Relaxed structures: MgTb

Films of MgTb with (110) faces were cut to different thicknesses. Each has the bulk's composition, and bare surfaces. The in-plane lattice was held at the bulk's, and all atoms relaxed.

MgTb (Pm-3m), spin-polarized, relaxed in r2SCAN (VASP):
{"group": "Pm-3m", "cell": {"a": 3.794}, "sites": [["Mg", "1b", 0.5, 0.5, 0.5], ["Tb", "1a", 0, 0, 0]]}

The (110) surface of MgTb (Pm-3m), 8.0 Å film, spin-polarized, relaxed in PBEsol (our DFT code):
6
Lattice="3.7641 0 0 0 5.3232 0 0 0 18.3232" pbc="T T F"
Mg 1.882 0 6.502
Tb 0 2.662 6.578
Tb 0 0 9.162
Mg 1.882 2.662 9.162
Tb 0 2.662 11.746
Mg 1.882 0 11.821

The (110) surface of MgTb (Pm-3m), 8.0 Å film, spin-polarized, relaxed in r2SCAN (our DFT code):
6
Lattice="3.7963 0 0 0 5.3687 0 0 0 18.3232" pbc="T T F"
Mg 1.898 0 6.479
Tb 0 2.684 6.52
Tb 0 0 9.162
Mg 1.898 2.684 9.162
Mg 1.898 0 11.844
Tb 0 2.684 11.803
